Relaxed structures: Y2Ni3ZnGa4

One point defect at a time was put into Y2Ni3ZnGa4: Zn-on-Ni antisite (4-fold site); Ni vacancy (5-fold site); Ni-on-Y antisite. The perfect cell has 30 atoms. Its lattice was held, and the atoms relaxed.

Y2Ni3ZnGa4 (P-4m2), relaxed in r2SCAN:
{"group": "P-4m2", "cell": {"a": 4.037, "c": 10.092}, "sites": [["Ga", "1c", 0.5, 0.5, 0.5], ["Ga", "1d", 0, 0, 0.5], ["Ga", "2g", 0, 0.5, 0.14], ["Ni", "1a", 0, 0, 0], ["Ni", "2g", 0, 0.5, 0.3711], ["Y", "2g", 0, 0.5, 0.7425], ["Zn", "1b", 0.5, 0.5, 0]]}

Y2Ni3ZnGa4 (P-4m2), relaxed in PBEsol:
{"group": "P-4m2", "cell": {"a": 4.004, "c": 10.065}, "sites": [["Ga", "1c", 0.5, 0.5, 0.5], ["Ga", "1d", 0, 0, 0.5], ["Ga", "2g", 0, 0.5, 0.1401], ["Ni", "1a", 0, 0, 0], ["Ni", "2g", 0, 0.5, 0.3702], ["Y", "2g", 0, 0.5, 0.7424], ["Zn", "1b", 0.5, 0.5, 0]]}

A neutral Zn-on-Ni antisite (4-fold site) in Y2Ni3ZnGa4 (P-4m2), 30-atom cell, relaxed in r2SCAN:
{"group": "C222", "cell": {"a": 5.709, "b": 17.126, "c": 10.092}, "sites": [["Ga", "2c", 0, 0.5, 0.5], ["Ga", "2d", 0, 0, 0.5], ["Ga", "4h", 0, 0.1669, 0.5], ["Ga", "4h", 0, 0.3334, 0.5], ["Ga", "4k", 0.25, 0.25, 0.1424], ["Ga", "8l", 0.2379, 0.4126, 0.8555], ["Ni", "4g", 0, 0.3317, 0], ["Ni", "4k", 0.25, 0.25, 0.3729], ["Ni", "8l", 0.2497, 0.4166, 0.6262], ["Y", "4k", 0.25, 0.25, 0.7417], ["Y", "8l", 0.2467, 0.083, 0.2586], ["Zn", "2a", 0, 0, 0], ["Zn", "2b", 0, 0.5, 0], ["Zn", "4g", 0, 0.1691, 0]]}

A neutral Zn-on-Ni antisite (4-fold site) in Y2Ni3ZnGa4 (P-4m2), 30-atom cell, relaxed in PBEsol:
{"group": "C222", "cell": {"a": 5.663, "b": 16.989, "c": 10.065}, "sites": [["Ga", "2c", 0, 0.5, 0.5], ["Ga", "2d", 0, 0, 0.5], ["Ga", "4h", 0, 0.1668, 0.5], ["Ga", "4h", 0, 0.3335, 0.5], ["Ga", "4k", 0.25, 0.25, 0.143], ["Ga", "8l", 0.2378, 0.4124, 0.8558], ["Ni", "4g", 0, 0.3314, 0], ["Ni", "4k", 0.25, 0.25, 0.3723], ["Ni", "8l", 0.2498, 0.4167, 0.6274], ["Y", "4k", 0.25, 0.25, 0.7411], ["Y", "8l", 0.2466, 0.0829, 0.2588], ["Zn", "2a", 0, 0, 0], ["Zn", "2b", 0, 0.5, 0], ["Zn", "4g", 0, 0.1692, 0]]}

A neutral Ni vacancy (5-fold site) in Y2Ni3ZnGa4 (P-4m2), 30-atom cell, relaxed in r2SCAN:
29
Lattice="4.0366 4.0366 0 -4.0366 8.0733 0 0 0 10.092" pbc="T T T"
Ga -2.018 4.039 1.403
Ga 2.018 4.037 1.445
Ga -2.018 8.071 1.403
Y 0 2.018 2.525
Y -0.018 6.072 2.597
Y 0.018 10.074 2.597
Ni -2.003 4.021 3.756
Ni 2.018 4.037 3.809
Ni -2.033 8.089 3.756
Ga 0.014 0.092 5.065
Ga 1.92 2.007 5.065
Ga -0.014 3.945 5.065
Ga -2.018 6.055 5.071
Ga 2.117 6.066 5.065
Ga 0 8.073 5.068
Ni 0.077 5.99 6.295
Ni -0.077 10.157 6.295
Y 2.018 4.037 7.521
Y -1.996 8.06 7.51
Y 1.996 8.087 7.51
Ga -0.004 6.05 8.641
Ga 0.004 10.096 8.641
Ga 0 2.018 8.725
Ni 0.013 4.052 10.079
Zn 1.984 6.043 10.091
Zn -2.018 6.055 10.075
Ni 0 8.073 10.062
Zn -1.984 10.103 10.091
Ni -0.013 12.095 10.079

A neutral Ni vacancy (5-fold site) in Y2Ni3ZnGa4 (P-4m2), 30-atom cell, relaxed in PBEsol:
29
Lattice="4.0044 4.0044 0 -4.0044 8.0087 0 0 0 10.0654" pbc="T T T"
Ga -1.993 3.997 1.398
Ga 2.002 4.004 1.442
Ga -2.011 8.016 1.398
Y 0 2.002 2.556
Y -0.017 6.023 2.584
Y 0.017 9.995 2.584
Ni -1.987 3.986 3.738
Ni -2.017 8.027 3.738
Ni 2.002 4.004 3.796
Ga 0.015 0.088 5.076
Ga 1.907 1.99 5.078
Ga -0.015 3.916 5.076
Ga -2.002 6.007 5.057
Ga 2.097 6.019 5.078
Ga 0 8.009 5.055
Ni 0.065 5.952 6.313
Ni -0.065 10.065 6.313
Y 2.002 4.004 7.487
Y -1.957 7.97 7.498
Y 1.957 8.047 7.498
Ga 0 2.002 8.514
Ga 0.018 5.983 8.657
Ga -0.018 10.035 8.657
Ni -0.019 0.049 10.031
Zn 1.946 2.018 10.04
Ni 0.019 3.956 10.031
Zn 2.058 5.991 10.04
Ni 0 8.009 10.05
Zn -2.002 6.007 10.059

A neutral Ni-on-Y antisite in Y2Ni3ZnGa4 (P-4m2), 30-atom cell, relaxed in r2SCAN:
30
Lattice="4.0366 4.0366 0 -4.0366 8.0733 0 0 0 10.092" pbc="T T T"
Zn 2.057 2.124 0.035
Ni 0.131 4.041 0.036
Ni 3.906 4.032 0.036
Zn 1.98 5.95 0.035
Ni 0 8.073 0.039
Zn -2.018 6.055 0.058
Ga -1.898 3.951 1.412
Ga -2.139 8.159 1.412
Ni 0 2.018 1.54
Ga 2.018 4.037 1.627
Y -0.023 6.092 2.611
Y 0.023 10.055 2.611
Ni -2.015 4.039 3.732
Ni -2.021 8.071 3.732
Ni 2.018 4.037 3.912
Ga -2.018 6.055 5.043
Ga 0 8.073 5.041
Ga -0.039 4.029 5.071
Ga 2.036 6.099 5.062
Ga -3.998 8.081 5.071
Ga -2.036 10.047 5.062
Ni 0 2.018 6.399
Ni -0.015 6.079 6.381
Ni 0.015 10.067 6.381
Y 2.018 4.037 7.495
Y -2.014 8.069 7.543
Y 2.014 8.078 7.543
Ga 0 2.018 8.743
Ga -0.012 6.048 8.721
Ga 0.012 10.099 8.721

A neutral Ni-on-Y antisite in Y2Ni3ZnGa4 (P-4m2), 30-atom cell, relaxed in PBEsol:
30
Lattice="4.0044 4.0044 0 -4.0044 8.0087 0 0 0 10.0654" pbc="T T T"
Zn 2.032 2.107 0.03
Ni 0.128 4.006 0.032
Ni 3.876 4.002 0.032
Zn 1.973 5.902 0.03
Ni 0 8.009 0.049
Zn -2.002 6.007 0.063
Ga -1.879 3.915 1.408
Ga -2.125 8.098 1.408
Ni 0 2.002 1.602
Ga 2.002 4.004 1.618
Y -0.024 6.045 2.604
Y 0.024 9.972 2.604
Ni -1.998 4.005 3.711
Ni -2.006 8.008 3.711
Ni 2.002 4.004 3.886
Ga -2.002 6.007 5.027
Ga 2.02 6.048 5.046
Ga 0 8.009 5.025
Ga -2.02 9.969 5.046
Ga -0.037 3.998 5.056
Ga -3.968 8.015 5.056
Ni 0 2.002 6.389
Ni -0.014 6.032 6.372
Ni 0.014 9.986 6.372
Y -2.005 4.009 7.518
Y 2.002 4.004 7.471
Y -2 8.005 7.518
Ga 0 2.002 8.71
Ga -0.014 6.002 8.697
Ga 0.014 10.015 8.697
